Relaxed structures: TaNbMo2Ni12

Biaxial strain was applied to TaNbMo2Ni12 in the (001) plane. Positive strain is tensile. Indices refer to the conventional cell of the ordered crystal (Pmm2). The atoms and the rest of the lattice relaxed, so that the only stress is the imposed one.

TaNbMo2Ni12 (Pmm2), -0.75% biaxial strain in the (001) plane, relaxed in LDA (VASP):
{"group": "Pmm2", "cell": {"a": 4.925, "b": 8.251, "c": 4.437}, "sites": [["Mo", "2h", 0.5, 0.2498, 0.6512], ["Nb", "1a", 0, 0, 0.3461], ["Ni", "1c", 0.5, 0, 0.3304], ["Ni", "1d", 0.5, 0.5, 0.3325], ["Ni", "2e", 0.2545, 0, 0.8396], ["Ni", "2f", 0.2548, 0.5, 0.84], ["Ni", "2g", 0, 0.2501, 0.6799], ["Ni", "4i", 0.2543, 0.2501, 0.1559], ["Ta", "1b", 0, 0.5, 0.3461]]}

TaNbMo2Ni12 (Pmm2), -1.5% biaxial strain in the (001) plane, relaxed in LDA (VASP):
{"group": "Pmm2", "cell": {"a": 4.888, "b": 8.189, "c": 4.468}, "sites": [["Mo", "2h", 0.5, 0.2498, 0.6502], ["Nb", "1a", 0, 0, 0.3474], ["Ni", "1c", 0.5, 0, 0.3302], ["Ni", "1d", 0.5, 0.5, 0.3324], ["Ni", "2e", 0.2539, 0, 0.8407], ["Ni", "2f", 0.2541, 0.5, 0.8412], ["Ni", "2g", 0, 0.2501, 0.6802], ["Ni", "4i", 0.2545, 0.2501, 0.1545], ["Ta", "1b", 0, 0.5, 0.3474]]}

TaNbMo2Ni12 (Pmm2), -2.25% biaxial strain in the (001) plane, relaxed in LDA (VASP):
{"group": "Pmm2", "cell": {"a": 4.85, "b": 8.127, "c": 4.5}, "sites": [["Mo", "2h", 0.5, 0.2498, 0.6491], ["Nb", "1a", 0, 0, 0.3485], ["Ni", "1c", 0.5, 0, 0.3298], ["Ni", "1d", 0.5, 0.5, 0.3321], ["Ni", "2e", 0.2533, 0, 0.8419], ["Ni", "2f", 0.2535, 0.5, 0.8424], ["Ni", "2g", 0, 0.2501, 0.6806], ["Ni", "4i", 0.2546, 0.2501, 0.1532], ["Ta", "1b", 0, 0.5, 0.3487]]}

TaNbMo2Ni12 (Pmm2), -2.25% biaxial strain in the (001) plane, other dimensions held, relaxed in LDA (VASP):
{"group": "Pmm2", "cell": {"a": 4.85, "b": 8.127, "c": 4.408}, "sites": [["Mo", "2h", 0.5, 0.2498, 0.6508], ["Nb", "1a", 0, 0, 0.3467], ["Ni", "1c", 0.5, 0, 0.3292], ["Ni", "1d", 0.5, 0.5, 0.3312], ["Ni", "2e", 0.2539, 0, 0.8407], ["Ni", "2f", 0.2542, 0.5, 0.8412], ["Ni", "2g", 0, 0.25, 0.6805], ["Ni", "4i", 0.2542, 0.25, 0.1549], ["Ta", "1b", 0, 0.5, 0.3468]]}
